Relaxed structures: SrSiO3

In SrSiO3, one Sr atom in 8 was replaced by Na, Ca or Ba. All runs used one cell of 40 atoms, in which the atoms and the lattice relaxed.

SrSiO3 (Pm-3m), relaxed in vdW-DF-cx (VASP):
{"group": "Pm-3m", "cell": {"a": 3.665}, "sites": [["O", "3c", 0, 0.5, 0.5], ["Si", "1b", 0.5, 0.5, 0.5], ["Sr", "1a", 0, 0, 0]]}

Na substituting for Sr in SrSiO3 (Pm-3m), 1 in 8, relaxed in r2SCAN (our DFT code):
{"group": "Pm-3m", "cell": {"a": 7.288}, "sites": [["Na", "1a", 0, 0, 0], ["O", "12i", 0, 0.2494, 0.2494], ["O", "12j", 0.2491, 0.2491, 0.5], ["Si", "8g", 0.2463, 0.2463, 0.2463], ["Sr", "1b", 0.5, 0.5, 0.5], ["Sr", "3c", 0, 0.5, 0.5], ["Sr", "3d", 0, 0, 0.5]]}

Na substituting for Sr in SrSiO3 (Pm-3m), 1 in 8, relaxed in PBEsol (our DFT code):
{"group": "Pm-3m", "cell": {"a": 7.28}, "sites": [["Na", "1a", 0, 0, 0], ["O", "12i", 0, 0.2499, 0.2499], ["O", "12j", 0.2494, 0.2494, 0.5], ["Si", "8g", 0.2467, 0.2467, 0.2467], ["Sr", "1b", 0.5, 0.5, 0.5], ["Sr", "3c", 0, 0.5, 0.5], ["Sr", "3d", 0, 0, 0.5]]}

Na substituting for Sr in SrSiO3 (Pm-3m), 1 in 8, relaxed in vdW-DF-cx (VASP):
{"group": "Pm-3m", "cell": {"a": 7.306}, "sites": [["Na", "1a", 0, 0, 0], ["O", "12i", 0, 0.2498, 0.2498], ["O", "12j", 0.2494, 0.2494, 0.5], ["Si", "8g", 0.2466, 0.2466, 0.2466], ["Sr", "1b", 0.5, 0.5, 0.5], ["Sr", "3c", 0, 0.5, 0.5], ["Sr", "3d", 0, 0, 0.5]]}

Na substituting for Sr in SrSiO3 (Pm-3m), 1 in 8, relaxed in r2SCAN+D3(BJ)-ATM (our DFT code):
{"group": "Pm-3m", "cell": {"a": 7.273}, "sites": [["Na", "1a", 0, 0, 0], ["O", "12i", 0, 0.2494, 0.2494], ["O", "12j", 0.2492, 0.2492, 0.5], ["Si", "8g", 0.2463, 0.2463, 0.2463], ["Sr", "1b", 0.5, 0.5, 0.5], ["Sr", "3c", 0, 0.5, 0.5], ["Sr", "3d", 0, 0, 0.5]]}

Ca substituting for Sr in SrSiO3 (Pm-3m), 1 in 8, relaxed in r2SCAN (our DFT code):
{"group": "Pm-3m", "cell": {"a": 7.295}, "sites": [["Ca", "1a", 0, 0, 0], ["O", "12i", 0, 0.2474, 0.2474], ["O", "12j", 0.2492, 0.2492, 0.5], ["Si", "8g", 0.2486, 0.2486, 0.2486], ["Sr", "1b", 0.5, 0.5, 0.5], ["Sr", "3c", 0, 0.5, 0.5], ["Sr", "3d", 0, 0, 0.5]]}

Ca substituting for Sr in SrSiO3 (Pm-3m), 1 in 8, relaxed in PBEsol (our DFT code):
{"group": "Pm-3m", "cell": {"a": 7.284}, "sites": [["Ca", "1a", 0, 0, 0], ["O", "12i", 0, 0.2475, 0.2475], ["O", "12j", 0.2493, 0.2493, 0.5], ["Si", "8g", 0.2488, 0.2488, 0.2488], ["Sr", "1b", 0.5, 0.5, 0.5], ["Sr", "3c", 0, 0.5, 0.5], ["Sr", "3d", 0, 0, 0.5]]}

Ca substituting for Sr in SrSiO3 (Pm-3m), 1 in 8, relaxed in vdW-DF-cx (VASP):
{"group": "Pm-3m", "cell": {"a": 7.309}, "sites": [["Ca", "1a", 0, 0, 0], ["O", "12i", 0, 0.2473, 0.2473], ["O", "12j", 0.2492, 0.2492, 0.5], ["Si", "8g", 0.2487, 0.2487, 0.2487], ["Sr", "1b", 0.5, 0.5, 0.5], ["Sr", "3c", 0, 0.5, 0.5], ["Sr", "3d", 0, 0, 0.5]]}

Ca substituting for Sr in SrSiO3 (Pm-3m), 1 in 8, relaxed in r2SCAN+D3(BJ)-ATM (our DFT code):
{"group": "Pm-3m", "cell": {"a": 7.279}, "sites": [["Ca", "1a", 0, 0, 0], ["O", "12i", 0, 0.2474, 0.2474], ["O", "12j", 0.2492, 0.2492, 0.5], ["Si", "8g", 0.2487, 0.2487, 0.2487], ["Sr", "1b", 0.5, 0.5, 0.5], ["Sr", "3c", 0, 0.5, 0.5], ["Sr", "3d", 0, 0, 0.5]]}

Ca substituting for Sr in SrSiO3 (Pm-3m), 1 in 8, relaxed in HSE06 (our DFT code):
{"group": "Pm-3m", "cell": {"a": 7.278}, "sites": [["Ca", "1a", 0, 0, 0], ["O", "12i", 0, 0.2475, 0.2475], ["O", "12j", 0.2492, 0.2492, 0.5], ["Si", "8g", 0.2487, 0.2487, 0.2487], ["Sr", "1b", 0.5, 0.5, 0.5], ["Sr", "3c", 0, 0.5, 0.5], ["Sr", "3d", 0, 0, 0.5]]}

Ba substituting for Sr in SrSiO3 (Pm-3m), 1 in 8, relaxed in r2SCAN (our DFT code):
{"group": "Pm-3m", "cell": {"a": 7.35}, "sites": [["Ba", "1a", 0, 0, 0], ["O", "12i", 0, 0.2543, 0.2543], ["O", "12j", 0.2513, 0.2513, 0.5], ["Si", "8g", 0.2522, 0.2522, 0.2522], ["Sr", "1b", 0.5, 0.5, 0.5], ["Sr", "3c", 0, 0.5, 0.5], ["Sr", "3d", 0, 0, 0.5]]}

Ba substituting for Sr in SrSiO3 (Pm-3m), 1 in 8, relaxed in PBEsol (our DFT code):
{"group": "Pm-3m", "cell": {"a": 7.336}, "sites": [["Ba", "1a", 0, 0, 0], ["O", "12i", 0, 0.2541, 0.2541], ["O", "12j", 0.2512, 0.2512, 0.5], ["Si", "8g", 0.2519, 0.2519, 0.2519], ["Sr", "1b", 0.5, 0.5, 0.5], ["Sr", "3c", 0, 0.5, 0.5], ["Sr", "3d", 0, 0, 0.5]]}

Ba substituting for Sr in SrSiO3 (Pm-3m), 1 in 8, relaxed in vdW-DF-cx (VASP):
{"group": "Pm-3m", "cell": {"a": 7.362}, "sites": [["Ba", "1a", 0, 0, 0], ["O", "12i", 0, 0.2539, 0.2539], ["O", "12j", 0.2511, 0.2511, 0.5], ["Si", "8g", 0.2518, 0.2518, 0.2518], ["Sr", "1b", 0.5, 0.5, 0.5], ["Sr", "3c", 0, 0.5, 0.5], ["Sr", "3d", 0, 0, 0.5]]}

Ba substituting for Sr in SrSiO3 (Pm-3m), 1 in 8, relaxed in r2SCAN+D3(BJ)-ATM (our DFT code):
{"group": "Pm-3m", "cell": {"a": 7.334}, "sites": [["Ba", "1a", 0, 0, 0], ["O", "12i", 0, 0.2542, 0.2542], ["O", "12j", 0.2513, 0.2513, 0.5], ["Si", "8g", 0.2521, 0.2521, 0.2521], ["Sr", "1b", 0.5, 0.5, 0.5], ["Sr", "3c", 0, 0.5, 0.5], ["Sr", "3d", 0, 0, 0.5]]}

Ba substituting for Sr in SrSiO3 (Pm-3m), 1 in 8, relaxed in HSE06 (our DFT code):
{"group": "Pm-3m", "cell": {"a": 7.331}, "sites": [["Ba", "1a", 0, 0, 0], ["O", "12i", 0, 0.2541, 0.2541], ["O", "12j", 0.2512, 0.2512, 0.5], ["Si", "8g", 0.252, 0.252, 0.252], ["Sr", "1b", 0.5, 0.5, 0.5], ["Sr", "3c", 0, 0.5, 0.5], ["Sr", "3d", 0, 0, 0.5]]}
